Relaxed structures: HgSbAs

Films of HgSbAs with (11-20) faces were cut to different thicknesses. Each has the bulk's composition, and bare surfaces. The in-plane lattice was held at the bulk's, and all atoms relaxed.

HgSbAs (P3m1), relaxed in r2SCAN:
{"group": "P3m1", "cell": {"a": 3.991, "c": 5.963}, "sites": [["As", "1b", "1/3", "2/3", 0.639], ["Hg", "1a", 0, 0, 0.0007], ["Sb", "1c", "2/3", "1/3", 0.3932]]}

HgSbAs (P3m1), relaxed in PBEsol:
{"group": "P3m1", "cell": {"a": 3.946, "c": 5.502}, "sites": [["As", "1b", "1/3", "2/3", 0.6584], ["Hg", "1a", 0, 0, 0.9975], ["Sb", "1c", "2/3", "1/3", 0.377]]}

The (11-20) surface of HgSbAs (P3m1), 4.0 Å film, relaxed in r2SCAN:
6
Lattice="5.9644 0 0 0 6.913 0 0 0 14.9805" pbc="T T F"
As 2.307 1.189 6.421
Sb 3.466 5.71 6.393
Hg 5.959 0.014 7.076
Hg 5.959 3.47 7.905
Sb 3.466 2.254 8.587
As 2.307 4.646 8.56

The (11-20) surface of HgSbAs (P3m1), 4.0 Å film, relaxed in PBEsol:
6
Lattice="5.501 0 0 0 6.8346 0 0 0 14.9805" pbc="T T F"
As 2.176 1.236 6.319
Sb 3.152 5.569 6.351
Hg 5.493 0.029 6.979
Hg 5.493 3.447 8.001
Sb 3.152 2.152 8.63
As 2.176 4.653 8.662

The (11-20) surface of HgSbAs (P3m1), 9.9 Å film, relaxed in r2SCAN:
15
Lattice="5.9644 0 0 0 6.913 0 0 0 20.9221" pbc="T T F"
Hg 0.189 3.689 6.176
As 2.077 1.132 6.41
Sb 3.416 5.739 6.374
Hg 5.798 0.053 7.091
Sb 3.503 2.193 8.404
As 2.371 4.645 8.575
As 2.225 1.073 10.461
Hg 5.918 3.21 10.461
Sb 3.884 5.749 10.461
As 2.371 4.645 12.348
Sb 3.503 2.193 12.519
Hg 5.798 0.053 13.831
As 2.077 1.132 14.512
Sb 3.416 5.739 14.548
Hg 0.189 3.689 14.746

The (11-20) surface of HgSbAs (P3m1), 9.9 Å film, relaxed in PBEsol:
15
Lattice="5.501 0 0 0 6.8346 0 0 0 20.9221" pbc="T T F"
As 1.943 1.218 6.365
Hg 0.146 3.606 6.386
Sb 3.123 5.585 6.384
Hg 5.372 0.045 7.313
Sb 3.304 2.173 8.458
As 2.096 4.594 8.632
As 1.925 1.063 10.461
Hg 0.006 3.237 10.461
Sb 3.703 5.682 10.461
As 2.096 4.594 12.29
Sb 3.304 2.173 12.464
Hg 5.372 0.045 13.609
Hg 0.146 3.606 14.536
Sb 3.123 5.585 14.538
As 1.943 1.218 14.557

The (11-20) surface of HgSbAs (P3m1), 15.8 Å film, relaxed in r2SCAN:
24
Lattice="5.9644 0 0 0 6.913 0 0 0 26.8637" pbc="T T F"
Hg 5.946 3.629 6.212
Sb 3.336 5.764 6.299
As 1.996 1.159 6.368
Hg 5.723 0.057 7.069
Sb 3.421 2.231 8.332
As 2.251 4.661 8.472
Hg 0.006 3.354 10.283
Sb 3.789 5.781 10.373
As 2.225 1.127 10.489
Sb 3.773 2.262 12.397
As 2.403 4.638 12.388
Hg 0.131 6.815 12.452
Hg 0.131 3.358 14.411
As 2.403 1.181 14.475
Sb 3.773 5.719 14.467
As 2.225 4.584 16.375
Sb 3.789 2.325 16.491
Hg 0.006 6.811 16.581
As 2.251 1.204 18.391
Sb 3.421 5.688 18.531
Hg 5.723 3.513 19.794
As 1.996 4.615 20.496
Sb 3.336 2.308 20.564
Hg 5.946 0.172 20.651

The (11-20) surface of HgSbAs (P3m1), 15.8 Å film, relaxed in PBEsol:
24
Lattice="5.501 0 0 0 6.8346 0 0 0 26.8637" pbc="T T F"
As 1.902 1.208 6.426
Hg 5.488 3.472 6.418
Sb 3.184 5.62 6.366
Hg 5.4 6.828 7.591
Sb 3.299 2.228 8.426
As 1.968 4.593 8.49
Sb 3.529 5.732 10.368
As 1.906 1.131 10.473
Hg 0.032 3.389 10.472
Sb 3.456 2.233 12.401
As 2.033 4.61 12.36
Hg 0.084 6.8 12.459
Hg 0.084 3.382 14.405
As 2.033 1.192 14.503
Sb 3.456 5.65 14.463
As 1.906 4.548 16.39
Hg 0.032 6.806 16.392
Sb 3.529 2.314 16.495
As 1.968 1.175 18.373
Sb 3.299 5.645 18.438
Hg 5.4 3.41 19.273
Hg 5.488 0.055 20.446
As 1.902 4.625 20.437
Sb 3.184 2.203 20.498

The (11-20) surface of HgSbAs (P3m1), 21.8 Å film, relaxed in r2SCAN:
33
Lattice="5.9644 0 0 0 6.913 0 0 0 32.8053" pbc="T T F"
Hg 5.931 3.625 6.199
As 1.995 1.162 6.338
Sb 3.329 5.764 6.281
Hg 5.717 0.063 7.035
Sb 3.409 2.235 8.313
As 2.227 4.659 8.449
Hg 5.945 3.371 10.317
Sb 3.765 5.784 10.346
As 2.185 1.132 10.449
As 2.363 4.632 12.344
Sb 3.712 2.261 12.367
Hg 0.072 6.814 12.448
As 2.224 1.148 14.38
Hg 0.076 3.435 14.422
Sb 3.708 5.749 14.419
Hg 0.083 0.041 16.403
Sb 3.645 2.297 16.403
As 2.192 4.6 16.403
As 2.224 1.148 18.426
Hg 0.076 3.435 18.383
Sb 3.708 5.749 18.386
Sb 3.712 2.261 20.438
Hg 0.072 6.814 20.357
As 2.363 4.632 20.462
As 2.185 1.132 22.356
Hg 5.945 3.371 22.488
Sb 3.765 5.784 22.459
As 2.227 4.659 24.356
Sb 3.409 2.235 24.492
Hg 5.717 0.063 25.77
As 1.995 1.162 26.467
Sb 3.329 5.764 26.524
Hg 5.931 3.625 26.606

The (11-20) surface of HgSbAs (P3m1), 21.8 Å film, relaxed in PBEsol:
33
Lattice="5.501 0 0 0 6.8346 0 0 0 32.8053" pbc="T T F"
As 1.908 1.21 6.412
Hg 5.481 3.479 6.433
Sb 3.151 5.609 6.363
Hg 5.385 6.828 7.519
Sb 3.295 2.223 8.427
As 1.954 4.577 8.503
Sb 3.512 5.727 10.384
As 1.886 1.13 10.475
Hg 0.015 3.388 10.479
Sb 3.424 2.242 12.401
As 2.012 4.604 12.373
Hg 0.055 6.81 12.441
As 1.908 1.139 14.428
Hg 0.071 3.421 14.42
Sb 3.485 5.697 14.422
Hg 0.058 0.012 16.403
Sb 3.445 2.272 16.403
As 1.941 4.568 16.403
As 1.908 1.139 18.377
Hg 0.071 3.421 18.386
Sb 3.485 5.697 18.384
Sb 3.424 2.242 20.404
As 2.012 4.604 20.432
Hg 0.055 6.81 20.364
As 1.886 1.13 22.331
Hg 0.015 3.388 22.326
Sb 3.512 5.727 22.421
As 1.954 4.577 24.302
Sb 3.295 2.223 24.378
Hg 5.385 6.828 25.286
As 1.908 1.21 26.393
Hg 5.481 3.479 26.372
Sb 3.151 5.609 26.442
